Relaxed structures: Mn2Al

In Mn2Al, a fraction x of the Mn atoms was replaced by Re. Every composition used one cell of 6 atoms with 4 of these sites, and the atoms and the lattice relaxed.

Mn2Al (Fmmm), relaxed in r2SCAN (our DFT code):
{"group": "Fmmm", "cell": {"a": 3.924, "b": 3.925, "c": 8.798}, "sites": [["Al", "4a", 0, 0, 0], ["Mn", "8i", 0, 0, 0.3225]]}

Mn2Al (started in Fmmm), relaxed in SOGGA (VASP):
{"group": "I4/mmm", "cell": {"a": 2.755, "c": 8.82}, "sites": [["Al", "2a", 0, 0, 0], ["Mn", "4e", 0, 0, 0.3231]]}

Mn3ReAl2 (Amm2), relaxed in PBEsol (our DFT code) (doubtful: it relaxed to a cell whose proportions differ from the given one's by over 8%):
{"group": "Amm2", "cell": {"a": 3.986, "b": 3.986, "c": 9.083}, "sites": [["Al", "2a", 0, 0, 0.0038], ["Al", "2b", 0.5, 0, 0.5058], ["Mn", "2a", 0, 0, 0.6717], ["Mn", "2b", 0.5, 0, 0.1729], ["Mn", "2b", 0.5, 0, 0.8238], ["Re", "2a", 0, 0, 0.3219]]}

Mn3ReAl2 (Amm2), relaxed in SOGGA (VASP):
{"group": "Amm2", "cell": {"a": 3.981, "b": 3.981, "c": 9.065}, "sites": [["Al", "2a", 0, 0, 0.0038], ["Al", "2b", 0.5, 0, 0.5058], ["Mn", "2a", 0, 0, 0.6717], ["Mn", "2b", 0.5, 0, 0.1729], ["Mn", "2b", 0.5, 0, 0.8239], ["Re", "2a", 0, 0, 0.3219]]}

MnReAl (I4mm), relaxed in r2SCAN (our DFT code):
{"group": "I4mm", "cell": {"a": 2.876, "c": 9.26}, "sites": [["Al", "2a", 0, 0, 0.9916], ["Mn", "2a", 0, 0, 0.3314], ["Re", "2a", 0, 0, 0.677]]}

MnReAl (I4mm), relaxed in PBEsol (our DFT code) (doubtful: it relaxed to a cell whose proportions differ from the given one's by over 8%):
{"group": "I4mm", "cell": {"a": 2.863, "c": 9.275}, "sites": [["Al", "2a", 0, 0, 0.9915], ["Mn", "2a", 0, 0, 0.3317], ["Re", "2a", 0, 0, 0.6768]]}

MnReAl (I4mm), relaxed in SOGGA (VASP):
{"group": "I4mm", "cell": {"a": 2.859, "c": 9.257}, "sites": [["Al", "2a", 0, 0, 0.9914], ["Mn", "2a", 0, 0, 0.3318], ["Re", "2a", 0, 0, 0.6768]]}

MnRe3Al2 (Amm2), relaxed in PBEsol (our DFT code) (doubtful: it relaxed to a cell whose proportions differ from the given one's by over 8%):
{"group": "Amm2", "cell": {"a": 4.141, "b": 4.141, "c": 9.43}, "sites": [["Al", "2a", 0, 0, 0.9953], ["Al", "2b", 0.5, 0, 0.4977], ["Mn", "2b", 0.5, 0, 0.831], ["Re", "2a", 0, 0, 0.331], ["Re", "2a", 0, 0, 0.6719], ["Re", "2b", 0.5, 0, 0.173]]}

MnRe3Al2 (Amm2), relaxed in SOGGA (VASP):
{"group": "Amm2", "cell": {"a": 4.135, "b": 4.135, "c": 9.411}, "sites": [["Al", "2a", 0, 0, 0.9953], ["Al", "2b", 0.5, 0, 0.4977], ["Mn", "2b", 0.5, 0, 0.8313], ["Re", "2a", 0, 0, 0.3306], ["Re", "2a", 0, 0, 0.672], ["Re", "2b", 0.5, 0, 0.1732]]}

Re2Al (I4/mmm), relaxed in r2SCAN (our DFT code):
{"group": "I4/mmm", "cell": {"a": 2.983, "c": 9.569}, "sites": [["Al", "2a", 0, 0, 0], ["Re", "4e", 0, 0, 0.3308]]}

Re2Al (I4/mmm), relaxed in SOGGA (VASP):
{"group": "I4/mmm", "cell": {"a": 2.965, "c": 9.57}, "sites": [["Al", "2a", 0, 0, 0], ["Re", "4e", 0, 0, 0.3308]]}
